Relaxed structures: Al4BN4P

In Al4BN4P, every P atom was replaced by As or Sb. Each began in the structure of Al4BN4P, and the atoms and the lattice relaxed within its symmetry.

Al4BN4P (R3m), unstable to distortion according to a learned potential, relaxed in r2SCAN (VASP):
{"group": "R3m", "cell": {"a": 3.078, "c": 39.6}, "sites": [["Al", "3a", 0, 0, 0.0083], ["Al", "3a", 0, 0, 0.1986], ["Al", "3a", 0, 0, 0.4047], ["Al", "3a", 0, 0, 0.8017], ["B", "3a", 0, 0, 0.5919], ["N", "3a", 0, 0, 0.0554], ["N", "3a", 0, 0, 0.2466], ["N", "3a", 0, 0, 0.4522], ["N", "3a", 0, 0, 0.8494], ["P", "3a", 0, 0, 0.6412]]}

Al4BN4P (R3m), unstable to distortion according to a learned potential, relaxed in PBEsol (VASP):
{"group": "R3m", "cell": {"a": 3.056, "c": 39.981}, "sites": [["Al", "3a", 0, 0, 0.1981], ["Al", "3a", 0, 0, 0.5948], ["Al", "3a", 0, 0, 0.8015], ["Al", "3a", 0, 0, 0.9909], ["B", "3a", 0, 0, 0.4089], ["N", "3a", 0, 0, 0.1507], ["N", "3a", 0, 0, 0.5476], ["N", "3a", 0, 0, 0.7535], ["N", "3a", 0, 0, 0.9442], ["P", "3a", 0, 0, 0.3597]]}

Al4BN4As (R3m), unstable to distortion according to a learned potential, relaxed in PBEsol (VASP):
{"group": "R3m", "cell": {"a": 2.951, "c": 45.445}, "sites": [["Al", "3a", 0, 0, 0.0245], ["Al", "3a", 0, 0, 0.1944], ["Al", "3a", 0, 0, 0.4146], ["Al", "3a", 0, 0, 0.8045], ["As", "3a", 0, 0, 0.6271], ["B", "3a", 0, 0, 0.5799], ["N", "3a", 0, 0, 0.0664], ["N", "3a", 0, 0, 0.2364], ["N", "3a", 0, 0, 0.4561], ["N", "3a", 0, 0, 0.846]]}

Al4BN4Sb (R3m), unstable to distortion according to a learned potential, relaxed in PBEsol (VASP):
{"group": "R3m", "cell": {"a": 2.992, "c": 47.267}, "sites": [["Al", "3a", 0, 0, 0.1953], ["Al", "3a", 0, 0, 0.5827], ["Al", "3a", 0, 0, 0.8079], ["Al", "3a", 0, 0, 0.9702], ["B", "3a", 0, 0, 0.4246], ["N", "3a", 0, 0, 0.1551], ["N", "3a", 0, 0, 0.5426], ["N", "3a", 0, 0, 0.7674], ["N", "3a", 0, 0, 0.9298], ["Sb", "3a", 0, 0, 0.3743]]}
